Relaxed structures from a DFT study of Na on Mo's site in MoS2 (R3m)

They can include metastable forms and reference structures, such as a clean host or a free molecule. Learned potentials proposed many of the starting structures, and made any amorphous part.

A periodic cell (Mo15NaS32, charge -3), relaxed in r2SCAN+rVV10:
48
Lattice="6.3508 -3.6667 -6.1949 0 7.3333 -6.1949 6.3508 3.6667 6.1949" pbc="T T T"
Na 6.356 3.669 -12.375
S 6.354 -1.641 -7.768
S 4.764 0.97 -7.767
S 7.944 0.97 -7.766
S 3.213 3.643 -7.762
S 9.495 3.644 -7.762
S 6.353 3.672 -7.781
S 1.74 6.325 -7.773
S 10.97 6.326 -7.775
Mo 4.786 -0.825 -6.197
Mo 7.922 -0.825 -6.196
Mo 3.194 1.84 -6.201
Mo 9.516 1.841 -6.2
Mo 6.355 1.87 -6.204
Mo 1.666 4.554 -6.198
Mo 4.797 4.571 -6.205
Mo 7.913 4.571 -6.205
Mo 11.044 4.554 -6.199
Mo 3.239 7.276 -6.195
Mo 9.471 7.277 -6.198
S 6.354 -1.629 -4.615
S 4.765 0.976 -4.631
S 7.944 0.977 -4.631
S 3.221 3.64 -4.638
S 9.489 3.641 -4.638
S 6.355 3.675 -4.633
S 1.752 6.319 -4.609
S 10.957 6.32 -4.611
S 4.812 6.401 -4.638
S 7.899 6.401 -4.639
S 4.806 -0.926 -1.564
S 7.902 -0.926 -1.565
S 6.352 1.839 -1.552
S 4.768 4.581 -1.553
S 7.939 4.581 -1.553
S 3.142 1.815 -1.529
S 9.564 1.816 -1.531
S 6.354 7.364 -1.534
Mo 6.356 -0.004 -0.005
Mo 4.755 2.743 0
Mo 7.953 2.743 -0.001
Mo 6.354 5.506 0
S 3.141 1.813 1.527
S 9.565 1.813 1.525
S 6.354 7.368 1.524
S 6.354 1.838 1.551
S 4.767 4.581 1.554
S 7.941 4.581 1.553

A periodic cell (Mo15NaS32, charge -3, atomic moments summing to 1.6 μB), relaxed in r2SCAN+rVV10:
48
Lattice="6.3508 -3.6667 -6.1949 0 7.3333 -6.1949 6.3508 3.6667 6.1949" pbc="T T T"
S 6.353 -1.632 -7.795
S 4.767 0.975 -7.769
S 7.944 0.972 -7.769
S 3.199 3.655 -7.764
S 6.353 3.673 -7.782
S 1.724 6.347 -7.78
S 10.98 6.345 -7.781
S 4.804 6.4 -7.765
S 7.902 6.396 -7.767
Na 6.351 -3.641 -6.168
Mo 4.783 -0.811 -6.197
Mo 7.931 -0.816 -6.197
Mo 3.19 1.849 -6.204
Mo 9.521 1.847 -6.204
Mo 6.354 1.874 -6.206
Mo 1.631 4.54 -6.197
Mo 11.079 4.537 -6.197
Mo 4.792 4.574 -6.205
Mo 7.914 4.574 -6.205
Mo 3.237 7.265 -6.194
Mo 6.355 7.327 -6.2
Mo 9.466 7.257 -6.195
S 6.353 -1.608 -4.585
S 4.766 0.984 -4.634
S 7.944 0.981 -4.635
S 3.206 3.651 -4.639
S 6.354 3.675 -4.633
S 9.502 3.65 -4.64
S 1.741 6.333 -4.594
S 10.962 6.331 -4.592
S 4.809 6.394 -4.633
S 7.896 6.39 -4.63
S 6.356 1.831 -1.556
S 4.769 4.571 -1.556
S 7.943 4.571 -1.555
S 3.158 7.321 -1.568
S 3.141 1.814 -1.525
S 9.573 1.811 -1.522
S 6.354 7.337 -1.545
Mo 4.761 2.738 -0.001
Mo 7.951 2.738 -0.001
Mo 6.356 5.495 -0.002
S 3.139 1.816 1.522
S 9.574 1.812 1.52
S 6.354 7.339 1.536
S 6.356 1.832 1.555
S 4.765 4.573 1.55
S 7.947 4.574 1.55

A periodic cell (Mo15NaS32, charge -1), relaxed in r2SCAN+rVV10:
48
Lattice="6.3508 -3.6667 -6.1949 0 7.3333 -6.1949 6.3508 3.6667 6.1949" pbc="T T T"
S 6.344 -1.618 -7.806
S 4.758 0.989 -7.773
S 6.344 3.67 -7.792
S 10.945 6.334 -7.803
S 1.696 6.351 -7.785
S 7.877 6.389 -7.783
Mo 4.825 -0.803 -6.212
Mo 7.942 -0.84 -6.211
Mo 6.354 1.872 -6.216
Mo 1.623 4.567 -6.213
Mo 4.781 4.573 -6.218
Mo 7.903 4.57 -6.216
Mo 9.462 7.203 -6.212
Mo 3.196 7.27 -6.21
S 4.757 0.994 -4.65
S 7.958 0.969 -4.655
S 9.505 3.64 -4.661
S 3.194 3.651 -4.654
S 4.792 6.406 -4.656
S 6.346 -1.601 -4.606
S 6.345 3.672 -4.645
S 1.706 6.345 -4.627
S 10.93 6.321 -4.604
S 7.873 6.384 -4.64
S 4.787 -0.922 -1.575
S 3.153 1.829 -1.55
S 6.369 1.832 -1.577
S 1.605 4.631 -1.576
S 4.781 4.564 -1.573
S 7.948 4.559 -1.572
S 3.159 7.311 -1.57
S 6.346 7.326 -1.564
S 9.538 7.319 -1.577
S 9.596 1.795 -1.529
Mo 6.352 0.004 -0.018
Na 12.665 0.028 0.007
Mo 4.776 2.732 -0.016
Mo 7.961 2.729 -0.014
Mo 3.187 5.499 -0.02
Mo 6.367 5.486 -0.017
Mo 9.526 5.511 -0.019
Mo 4.742 8.201 -0.016
S 3.152 1.829 1.517
S 6.368 1.831 1.546
S 9.597 1.794 1.5
S 4.782 4.563 1.54
S 7.949 4.561 1.542
S 6.347 7.327 1.525

A periodic cell (Mo15NaS32, charge -1, atomic moments summing to 1.7 μB), relaxed in r2SCAN+rVV10:
48
Lattice="6.3508 -3.6667 -6.1949 0 7.3333 -6.1949 6.3508 3.6667 6.1949" pbc="T T T"
Na 6.355 3.666 -12.364
S 6.354 -1.644 -7.779
S 4.759 0.969 -7.761
S 7.949 0.969 -7.761
S 3.211 3.641 -7.761
S 9.496 3.641 -7.762
S 6.353 3.67 -7.778
S 1.747 6.329 -7.785
S 10.963 6.33 -7.787
Mo 4.793 -0.829 -6.197
Mo 7.916 -0.829 -6.196
Mo 3.179 1.836 -6.2
Mo 6.355 1.868 -6.202
Mo 1.673 4.565 -6.197
Mo 4.795 4.573 -6.204
Mo 7.914 4.573 -6.205
Mo 11.037 4.565 -6.199
Mo 3.242 7.269 -6.198
Mo 9.468 7.269 -6.201
S 6.355 -1.63 -4.604
S 4.758 0.975 -4.636
S 7.951 0.976 -4.636
S 3.219 3.638 -4.638
S 9.49 3.638 -4.639
S 6.355 3.673 -4.633
S 1.767 6.317 -4.593
S 10.941 6.316 -4.594
S 4.815 6.402 -4.635
S 7.895 6.402 -4.636
S 4.809 -0.927 -1.569
S 7.898 -0.927 -1.57
S 6.353 1.84 -1.557
S 4.774 4.579 -1.557
S 7.934 4.58 -1.557
S 3.143 1.819 -1.532
S 9.564 1.82 -1.533
S 6.354 7.369 -1.536
Mo 6.355 0.004 -0.006
Mo 4.76 2.745 -0.001
Mo 7.95 2.745 -0.002
Mo 3.179 5.503 -0.006
Mo 6.355 5.508 -0.002
S 3.144 1.818 1.527
S 9.565 1.817 1.526
S 6.354 7.371 1.526
S 6.355 1.838 1.553
S 4.773 4.58 1.554
S 7.935 4.579 1.554

A periodic cell (Mo15NaS32, charge +1), relaxed in r2SCAN+rVV10:
48
Lattice="6.3508 -3.6667 -6.1949 0 7.3333 -6.1949 6.3508 3.6667 6.1949" pbc="T T T"
Na 6.357 3.67 -12.359
S 6.354 -1.645 -7.791
S 4.753 0.964 -7.752
S 7.954 0.965 -7.752
S 3.205 3.641 -7.753
S 9.502 3.642 -7.755
S 6.352 3.668 -7.774
S 1.753 6.334 -7.794
S 10.958 6.337 -7.796
Mo 4.794 -0.843 -6.195
Mo 7.915 -0.842 -6.195
Mo 6.354 1.867 -6.199
Mo 1.665 4.58 -6.196
Mo 4.794 4.576 -6.201
Mo 7.915 4.576 -6.203
Mo 11.045 4.58 -6.198
Mo 3.245 7.271 -6.201
Mo 9.465 7.271 -6.207
S 6.354 -1.633 -4.593
S 4.75 0.969 -4.641
S 7.959 0.97 -4.642
S 3.212 3.637 -4.642
S 9.496 3.637 -4.645
S 6.355 3.673 -4.631
S 1.778 6.32 -4.583
S 10.93 6.317 -4.586
S 4.819 6.404 -4.63
S 7.893 6.404 -4.631
S 4.812 -0.928 -1.574
S 7.893 -0.928 -1.576
S 6.353 1.841 -1.562
S 4.778 4.577 -1.563
S 7.929 4.578 -1.562
S 3.15 1.821 -1.538
S 9.557 1.823 -1.541
S 6.355 7.366 -1.542
Mo 6.355 0.007 -0.006
Mo 4.761 2.745 -0.004
Mo 7.949 2.745 -0.004
Mo 3.192 5.498 -0.006
Mo 6.355 5.513 -0.004
Mo 9.517 5.498 -0.005
S 3.154 1.82 1.532
S 9.555 1.817 1.529
S 6.353 7.365 1.534
S 6.354 1.839 1.554
S 4.779 4.577 1.556
S 7.928 4.576 1.556

A periodic cell (Mo15NaS32, charge -2, atomic moments summing to 0.8 μB), relaxed in r2SCAN+rVV10:
48
Lattice="6.3508 -3.6667 -6.1949 0 7.3333 -6.1949 6.3508 3.6667 6.1949" pbc="T T T"
S 6.354 -1.607 -7.782
S 4.762 0.983 -7.767
S 7.949 0.981 -7.767
S 3.202 3.648 -7.761
S 6.353 3.672 -7.783
S 1.74 6.331 -7.774
S 10.962 6.33 -7.778
S 4.81 6.402 -7.764
S 7.894 6.398 -7.766
Na 6.35 -3.644 -6.175
Mo 4.792 -0.807 -6.196
Mo 7.924 -0.812 -6.197
Mo 3.183 1.844 -6.201
Mo 6.354 1.877 -6.204
Mo 1.635 4.546 -6.197
Mo 11.075 4.543 -6.199
Mo 4.795 4.573 -6.206
Mo 7.911 4.573 -6.206
Mo 9.47 7.247 -6.197
Mo 3.233 7.257 -6.196
S 6.353 -1.59 -4.599
S 4.761 0.992 -4.632
S 7.949 0.988 -4.633
S 3.21 3.647 -4.64
S 9.499 3.646 -4.642
S 6.354 3.676 -4.63
S 1.753 6.323 -4.606
S 10.947 6.32 -4.604
S 4.814 6.396 -4.635
S 7.891 6.392 -4.633
S 6.356 1.835 -1.558
S 4.771 4.569 -1.556
S 7.941 4.568 -1.555
S 3.155 7.313 -1.566
S 3.138 1.816 -1.526
S 9.576 1.812 -1.523
S 6.354 7.335 -1.545
Mo 6.354 0.003 -0.005
Mo 4.761 2.738 0
Mo 7.951 2.738 0
Mo 3.177 5.508 -0.007
Mo 6.356 5.493 -0.001
S 3.138 1.816 1.525
S 9.576 1.811 1.522
S 6.353 7.338 1.536
S 6.356 1.835 1.557
S 4.769 4.571 1.554
S 7.943 4.571 1.554

A periodic cell (Mo15NaS32, charge -2, atomic moments summing to 2.5 μB), relaxed in r2SCAN+rVV10:
48
Lattice="6.3508 -3.6667 -6.1949 0 7.3333 -6.1949 6.3508 3.6667 6.1949" pbc="T T T"
Na 6.355 3.669 -12.362
S 6.354 -1.667 -7.793
S 4.763 0.959 -7.762
S 7.945 0.96 -7.762
S 3.209 3.648 -7.763
S 9.498 3.649 -7.763
S 6.353 3.669 -7.776
S 1.727 6.342 -7.793
S 10.982 6.343 -7.793
Mo 4.784 -0.837 -6.197
Mo 7.925 -0.837 -6.197
Mo 3.184 1.838 -6.203
Mo 6.355 1.863 -6.204
Mo 1.67 4.563 -6.197
Mo 4.793 4.574 -6.203
Mo 7.916 4.574 -6.203
Mo 11.039 4.563 -6.197
Mo 3.241 7.281 -6.197
Mo 6.355 7.329 -6.2
Mo 9.468 7.281 -6.197
S 6.355 -1.648 -4.59
S 4.761 0.966 -4.638
S 7.947 0.966 -4.638
S 3.216 3.642 -4.637
S 9.493 3.642 -4.637
S 6.354 3.669 -4.635
S 1.75 6.327 -4.581
S 10.959 6.326 -4.581
S 4.808 6.401 -4.633
S 7.902 6.4 -4.632
S 4.801 -0.928 -1.569
S 7.907 -0.929 -1.569
S 6.354 1.836 -1.556
S 4.772 4.582 -1.557
S 7.935 4.582 -1.557
S 3.148 1.821 -1.533
S 9.56 1.821 -1.534
S 6.354 7.371 -1.534
Mo 4.761 2.747 -0.003
Mo 7.949 2.747 -0.003
Mo 3.175 5.505 -0.008
Mo 6.355 5.509 -0.003
S 3.147 1.82 1.526
S 9.562 1.82 1.526
S 6.354 7.373 1.524
S 6.354 1.835 1.551
S 4.771 4.582 1.551
S 7.937 4.582 1.552

A periodic cell (Mo15NaS32, atomic moments summing to 0.9 μB), relaxed in r2SCAN+rVV10:
48
Lattice="6.3508 -3.6667 -6.1949 0 7.3333 -6.1949 6.3508 3.6667 6.1949" pbc="T T T"
Na 6.356 3.687 -12.352
S 6.359 -1.629 -7.799
S 4.759 0.972 -7.77
S 6.358 3.668 -7.793
S 1.732 6.345 -7.792
S 10.983 6.344 -7.795
Mo 4.804 -0.824 -6.207
Mo 7.92 -0.825 -6.208
Mo 6.36 1.869 -6.216
Mo 1.643 4.557 -6.207
Mo 4.798 4.572 -6.218
Mo 7.922 4.572 -6.219
Mo 11.078 4.554 -6.209
Mo 3.233 7.244 -6.211
Mo 9.485 7.241 -6.213
S 4.757 0.982 -4.653
S 7.965 0.981 -4.654
S 3.212 3.641 -4.655
S 9.508 3.64 -4.657
S 6.36 -1.6 -4.597
S 6.36 3.672 -4.646
S 1.765 6.324 -4.599
S 10.949 6.32 -4.599
S 4.821 6.396 -4.648
S 7.898 6.394 -4.648
S 4.812 -0.931 -1.584
S 7.904 -0.933 -1.586
S 6.36 1.833 -1.577
S 1.609 4.638 -1.575
S 4.78 4.564 -1.574
S 7.941 4.564 -1.573
S 3.167 7.312 -1.576
S 6.359 7.337 -1.559
S 9.552 7.312 -1.575
S 3.142 1.815 -1.542
S 9.579 1.814 -1.541
Mo 6.361 0.004 -0.02
Mo 4.769 2.733 -0.016
Mo 7.954 2.732 -0.015
Mo 3.196 5.501 -0.021
Mo 6.361 5.491 -0.016
Mo 9.526 5.502 -0.02
S 3.145 1.815 1.513
S 6.361 1.83 1.545
S 9.578 1.812 1.512
S 4.78 4.564 1.541
S 7.942 4.564 1.542
S 6.359 7.335 1.526

A periodic cell (Mo15NaS32, charge -4, atomic moments summing to 0.8 μB), relaxed in r2SCAN+rVV10:
48
Lattice="6.3508 -3.6667 -6.1949 0 7.3333 -6.1949 6.3508 3.6667 6.1949" pbc="T T T"
Na 6.356 3.671 -12.369
S 6.354 -1.662 -7.781
S 4.768 0.961 -7.769
S 7.939 0.961 -7.768
S 3.211 3.65 -7.765
S 6.353 3.671 -7.78
S 9.496 3.651 -7.765
S 1.724 6.337 -7.778
S 10.985 6.338 -7.779
S 4.8 6.406 -7.76
S 7.909 6.405 -7.76
Mo 4.775 -0.83 -6.197
Mo 7.933 -0.83 -6.196
Mo 3.201 1.845 -6.203
Mo 9.508 1.846 -6.203
Mo 6.355 1.866 -6.206
Mo 1.663 4.547 -6.198
Mo 11.047 4.547 -6.198
Mo 4.795 4.571 -6.205
Mo 7.915 4.571 -6.205
Mo 3.243 7.287 -6.194
Mo 6.356 7.32 -6.199
Mo 9.467 7.288 -6.195
S 6.354 -1.643 -4.601
S 4.769 0.969 -4.632
S 7.94 0.97 -4.632
S 3.218 3.644 -4.636
S 9.491 3.645 -4.636
S 6.355 3.672 -4.635
S 1.742 6.326 -4.598
S 10.968 6.327 -4.599
S 4.807 6.399 -4.636
S 7.903 6.4 -4.635
S 6.353 1.835 -1.551
S 4.766 4.584 -1.553
S 7.941 4.584 -1.553
S 3.147 1.816 -1.529
S 9.559 1.816 -1.53
S 6.353 7.366 -1.534
Mo 4.756 2.744 -0.001
Mo 7.953 2.744 -0.001
Mo 6.354 5.509 -0.001
S 3.146 1.815 1.525
S 6.354 1.836 1.549
S 9.562 1.815 1.524
S 7.945 4.584 1.55
S 6.354 7.369 1.522
S 4.764 4.584 1.55

A periodic cell (Mo31NaS64, charge +1), relaxed in r2SCAN+rVV10:
96
Lattice="-12.7017 0 0 -6.3508 -11 0 -6.3508 -3.6667 12.3898" pbc="T T T"
Na -19.048 -10.989 0.033
Mo -4.792 -8.157 0
Mo -12.705 -5.485 0
Mo -6.348 -5.462 0
Mo -11.04 -2.757 0.005
Mo -1.667 -2.759 0.008
S -15.907 -9.179 1.53
S -9.501 -9.175 1.53
S -12.699 -3.631 1.537
S -12.704 -9.154 1.556
S -6.348 -8.958 1.612
S -14.287 -6.415 1.557
S -11.125 -6.417 1.558
S -7.948 -6.366 1.552
S -4.754 -6.36 1.563
S -9.489 -3.693 1.554
S -6.349 -3.659 1.573
S -3.211 -3.69 1.56
S -10.937 -1.008 1.615
S -1.76 -1.008 1.613
S -7.889 -0.925 1.561
S -4.804 -0.923 1.557
S -19.053 -10.994 4.643
S -15.876 -10.996 4.647
S -12.702 -10.995 4.645
S -9.528 -10.996 4.647
S -17.463 -8.242 4.647
S -14.291 -8.245 4.645
S -11.112 -8.245 4.646
S -7.939 -8.242 4.647
S -15.878 -5.493 4.644
S -12.702 -5.491 4.644
S -9.525 -5.494 4.644
S -6.351 -5.494 4.646
S -14.291 -2.745 4.646
S -11.111 -2.744 4.646
S -7.939 -2.745 4.647
S -4.762 -2.745 4.647
Mo -19.053 -12.829 6.195
Mo -15.877 -12.828 6.199
Mo -12.702 -12.829 6.199
Mo -9.527 -12.83 6.198
Mo -17.465 -10.077 6.196
Mo -14.29 -10.078 6.198
Mo -11.115 -10.078 6.198
Mo -7.94 -10.077 6.196
Mo -15.878 -7.325 6.196
Mo -12.703 -7.326 6.194
Mo -9.527 -7.325 6.198
Mo -6.351 -7.326 6.198
Mo -14.291 -4.578 6.196
Mo -11.114 -4.578 6.196
Mo -7.939 -4.579 6.199
Mo -4.764 -4.579 6.199
S -19.053 -10.995 7.745
S -12.702 -10.994 7.749
S -14.29 -8.244 7.747
S -11.115 -8.244 7.747
S -12.701 -5.494 7.747
S -15.877 -10.994 7.751
S -9.526 -10.995 7.75
S -17.464 -8.244 7.751
S -7.938 -8.245 7.75
S -15.874 -5.496 7.75
S -9.528 -5.494 7.75
S -6.35 -5.495 7.754
S -14.289 -2.746 7.751
S -11.115 -2.746 7.751
S -7.938 -2.746 7.752
S -4.763 -2.746 7.753
S -19.056 -12.818 10.83
S -15.851 -12.837 10.849
S -12.697 -12.648 10.791
S -20.637 -10.08 10.831
S -17.477 -10.081 10.829
S -14.298 -10.032 10.834
S -11.106 -10.028 10.826
S -15.845 -7.353 10.836
S -9.558 -7.352 10.829
S -12.701 -7.326 10.815
S -17.309 -4.662 10.795
S -8.085 -4.662 10.792
S -14.244 -4.593 10.825
S -11.156 -4.591 10.825
S -22.26 -12.843 10.857
S -19.051 -7.296 10.859
Mo -19.052 -14.654 12.386
Mo -20.648 -11.913 12.388
Mo -17.462 -11.915 12.387
Mo -14.264 -11.84 12.383
Mo -15.888 -9.166 12.387
Mo -9.522 -9.163 12.387
Mo -14.261 -6.42 12.387
Mo -11.14 -6.422 12.388
Mo -15.82 -3.726 12.386
Mo -9.576 -3.72 12.377

A periodic cell (Mo31NaS64, charge -3), relaxed in r2SCAN+rVV10:
96
Lattice="-12.7017 0 0 -6.3508 -11 0 -6.3508 -3.6667 12.3898" pbc="T T T"
Na -19.053 -10.991 0.024
Mo -14.297 -8.249 0.005
Mo -11.107 -8.249 0.005
Mo -7.924 -8.158 0.007
Mo -4.78 -8.158 0.007
Mo -12.702 -5.486 0.005
Mo -9.52 -5.49 0.003
Mo -6.35 -5.459 0.003
Mo -3.18 -5.49 0.003
Mo -11.035 -2.773 0.007
Mo -7.909 -2.76 0.003
Mo -4.791 -2.76 0.003
Mo -1.665 -2.773 0.007
Mo -9.463 -0.051 0.007
Mo -6.35 -0.001 0.003
Mo -3.239 -0.048 0.007
S -15.909 -9.179 1.535
S -9.497 -9.178 1.536
S -12.702 -3.628 1.536
S -12.702 -9.158 1.558
S -6.352 -8.972 1.591
S -14.288 -6.413 1.558
S -11.116 -6.412 1.557
S -7.945 -6.358 1.567
S -4.756 -6.358 1.567
S -9.486 -3.69 1.566
S -6.35 -3.659 1.577
S -3.214 -3.69 1.566
S -10.955 -1.004 1.591
S -1.747 -1.003 1.592
S -7.892 -0.93 1.566
S -4.808 -0.93 1.566
S -19.052 -10.995 4.624
S -15.875 -10.997 4.632
S -12.702 -10.997 4.636
S -9.528 -10.997 4.632
S -17.465 -8.242 4.632
S -14.292 -8.246 4.632
S -11.112 -8.246 4.632
S -7.938 -8.242 4.632
S -15.878 -5.494 4.636
S -12.701 -5.492 4.632
S -9.525 -5.494 4.636
S -6.351 -5.494 4.64
S -14.292 -2.746 4.632
S -11.111 -2.746 4.632
S -7.938 -2.745 4.64
S -4.764 -2.745 4.64
Mo -19.052 -12.828 6.184
Mo -15.877 -12.828 6.191
Mo -12.701 -12.827 6.196
Mo -9.526 -12.828 6.191
Mo -17.465 -10.078 6.184
Mo -14.289 -10.079 6.19
Mo -11.114 -10.079 6.19
Mo -7.938 -10.078 6.184
Mo -15.877 -7.328 6.189
Mo -12.702 -7.329 6.185
Mo -9.526 -7.328 6.19
Mo -6.351 -7.329 6.191
Mo -14.29 -4.578 6.19
Mo -11.113 -4.578 6.19
Mo -7.939 -4.579 6.196
Mo -4.762 -4.579 6.196
S -19.053 -10.995 7.739
S -15.878 -10.993 7.746
S -12.702 -10.992 7.75
S -9.525 -10.993 7.746
S -17.464 -8.246 7.746
S -14.288 -8.244 7.743
S -11.116 -8.244 7.743
S -7.939 -8.247 7.746
S -15.875 -5.497 7.75
S -12.702 -5.497 7.743
S -9.529 -5.496 7.75
S -14.288 -2.745 7.746
S -11.116 -2.745 7.746
S -6.351 -5.496 7.753
S -7.939 -2.744 7.754
S -4.762 -2.744 7.754
S -19.053 -12.823 10.841
S -12.703 -12.651 10.825
S -20.637 -10.08 10.841
S -17.468 -10.08 10.842
S -14.294 -10.029 10.831
S -11.108 -10.029 10.831
S -15.84 -7.354 10.832
S -9.562 -7.354 10.831
S -12.701 -7.326 10.819
S -17.317 -4.664 10.825
S -8.086 -4.663 10.823
S -14.247 -4.596 10.831
S -11.155 -4.595 10.831
S -22.26 -12.846 10.867
S -15.847 -12.845 10.867
S -19.053 -7.294 10.866

A periodic cell (Mo31NaS64, charge -1, atomic moments summing to 1.7 μB), relaxed in r2SCAN+rVV10:
96
Lattice="-12.7017 0 0 -6.3508 -11 0 -6.3508 -3.6667 12.3898" pbc="T T T"
Na -19.055 -10.995 0.029
Mo -14.298 -8.247 0
Mo -11.109 -8.247 0
Mo -7.915 -8.162 0.001
Mo -4.789 -8.159 0.001
Mo -12.704 -5.487 0
Mo -11.035 -2.764 0.001
Mo -1.669 -2.764 0.001
Mo -9.469 -0.054 0.001
Mo -3.233 -0.053 0
S -15.91 -9.179 1.533
S -9.495 -9.177 1.533
S -12.701 -3.626 1.533
S -12.703 -9.155 1.554
S -6.352 -8.964 1.602
S -14.287 -6.413 1.555
S -11.121 -6.414 1.555
S -7.947 -6.358 1.559
S -4.755 -6.358 1.561
S -9.488 -3.691 1.558
S -6.351 -3.657 1.571
S -3.213 -3.691 1.559
S -10.944 -1.009 1.603
S -1.759 -1.009 1.606
S -7.891 -0.926 1.559
S -4.809 -0.925 1.558
S -19.053 -10.994 4.633
S -15.875 -10.996 4.638
S -12.702 -10.995 4.639
S -9.528 -10.996 4.639
S -17.465 -8.241 4.639
S -14.292 -8.245 4.636
S -11.111 -8.245 4.637
S -7.939 -8.241 4.639
S -15.878 -5.493 4.639
S -12.702 -5.491 4.637
S -9.525 -5.493 4.639
S -6.351 -5.494 4.643
S -14.292 -2.745 4.639
S -11.112 -2.745 4.639
S -7.938 -2.745 4.643
S -4.763 -2.745 4.643
Mo -19.053 -12.828 6.191
Mo -15.877 -12.828 6.195
Mo -12.702 -12.826 6.197
Mo -9.528 -12.828 6.195
Mo -17.465 -10.077 6.19
Mo -14.29 -10.077 6.193
Mo -11.115 -10.077 6.193
Mo -7.94 -10.077 6.19
Mo -15.878 -7.326 6.193
Mo -12.702 -7.327 6.189
Mo -9.527 -7.326 6.194
Mo -6.352 -7.327 6.195
Mo -14.291 -4.578 6.194
Mo -11.114 -4.578 6.194
Mo -7.94 -4.578 6.198
Mo -4.763 -4.578 6.197
S -19.053 -10.994 7.744
S -15.878 -10.993 7.75
S -12.702 -10.991 7.749
S -9.526 -10.994 7.75
S -17.465 -8.245 7.749
S -14.289 -8.243 7.746
S -11.115 -8.243 7.746
S -7.94 -8.245 7.75
S -12.702 -5.496 7.747
S -15.875 -5.496 7.75
S -9.529 -5.496 7.751
S -6.351 -5.495 7.755
S -14.289 -2.745 7.75
S -11.115 -2.745 7.75
S -7.938 -2.745 7.754
S -4.764 -2.745 7.754
S -19.054 -12.82 10.835
S -12.702 -12.65 10.806
S -20.635 -10.081 10.835
S -17.472 -10.081 10.835
S -14.296 -10.03 10.83
S -11.107 -10.029 10.829
S -15.841 -7.355 10.83
S -9.56 -7.355 10.828
S -12.701 -7.325 10.814
S -17.313 -4.665 10.806
S -8.089 -4.664 10.803
S -14.246 -4.592 10.829
S -11.155 -4.591 10.829
S -22.261 -12.845 10.859
S -15.845 -12.843 10.859
S -19.052 -7.293 10.859
Mo -19.053 -14.657 12.387
Mo -15.878 -9.159 12.388
Mo -9.526 -9.159 12.388
Mo -12.701 -9.124 12.388
Mo -14.261 -6.423 12.388
Mo -11.142 -6.425 12.388

A periodic cell (Mo31NaS64, charge -2, atomic moments summing to 0.8 μB), relaxed in r2SCAN+rVV10:
96
Lattice="-12.7017 0 0 -6.3508 -11 0 -6.3508 -3.6667 12.3898" pbc="T T T"
Mo -12.702 -10.99 0
Na -6.355 -10.962 0.026
Mo -14.296 -8.248 0.003
Mo -11.106 -8.248 0.003
Mo -7.915 -8.132 0.004
Mo -4.783 -8.138 0.004
Mo -12.702 -5.492 0.003
Mo -9.527 -5.481 0
Mo -3.176 -5.481 0
Mo -6.351 -5.444 0
Mo -11.07 -2.768 0.005
Mo -4.791 -2.75 0
Mo -1.632 -2.77 0.005
Mo -7.915 -2.749 0
Mo -9.473 -0.064 0.003
Mo -3.233 -0.068 0.003
S -15.917 -9.174 1.53
S -9.483 -9.176 1.528
S -12.703 -3.645 1.545
S -12.701 -9.153 1.557
S -6.353 -8.931 1.606
S -14.29 -6.414 1.556
S -11.114 -6.415 1.556
S -7.948 -6.337 1.566
S -4.755 -6.34 1.564
S -9.502 -3.675 1.56
S -3.202 -3.676 1.559
S -6.353 -3.647 1.574
S -10.963 -0.985 1.592
S -1.745 -0.988 1.594
S -7.892 -0.924 1.565
S -4.813 -0.926 1.566
S -19.053 -10.987 4.628
S -15.875 -10.989 4.634
S -12.702 -10.988 4.636
S -9.529 -10.989 4.634
S -17.465 -8.234 4.635
S -14.292 -8.239 4.634
S -11.112 -8.238 4.634
S -7.94 -8.234 4.635
S -15.879 -5.487 4.638
S -12.702 -5.486 4.634
S -9.526 -5.487 4.638
S -6.352 -5.487 4.642
S -14.292 -2.738 4.634
S -11.112 -2.738 4.635
S -7.939 -2.738 4.641
S -4.764 -2.738 4.641
Mo -19.053 -12.821 6.186
Mo -15.878 -12.821 6.191
Mo -12.702 -12.82 6.195
Mo -9.527 -12.821 6.191
Mo -17.465 -10.071 6.186
Mo -14.29 -10.071 6.19
Mo -11.115 -10.071 6.19
Mo -7.94 -10.071 6.186
Mo -15.878 -7.32 6.191
Mo -12.702 -7.321 6.186
Mo -9.527 -7.32 6.191
Mo -6.352 -7.322 6.192
Mo -14.29 -4.571 6.191
Mo -11.114 -4.571 6.191
Mo -7.94 -4.571 6.196
Mo -4.763 -4.571 6.196
S -19.053 -10.987 7.74
S -15.878 -10.987 7.746
S -12.703 -10.984 7.747
S -9.526 -10.987 7.746
S -17.465 -8.239 7.746
S -14.289 -8.237 7.743
S -11.116 -8.237 7.743
S -7.94 -8.239 7.747
S -15.875 -5.488 7.749
S -12.702 -5.489 7.742
S -9.53 -5.488 7.749
S -14.289 -2.737 7.747
S -11.116 -2.737 7.747
S -6.352 -5.489 7.753
S -7.94 -2.737 7.752
S -4.764 -2.737 7.752
S -19.052 -12.818 10.837
S -12.704 -12.615 10.807
S -20.639 -10.082 10.838
S -17.467 -10.082 10.838
S -14.298 -10.008 10.827
S -11.107 -10.011 10.828
S -15.856 -7.339 10.833
S -12.704 -7.314 10.816
S -9.549 -7.339 10.834
S -17.328 -4.643 10.82
S -14.247 -4.59 10.827
S -11.159 -4.591 10.826
S -8.081 -4.645 10.819
S -22.269 -12.841 10.867
S -15.834 -12.842 10.869
S -19.054 -7.311 10.853
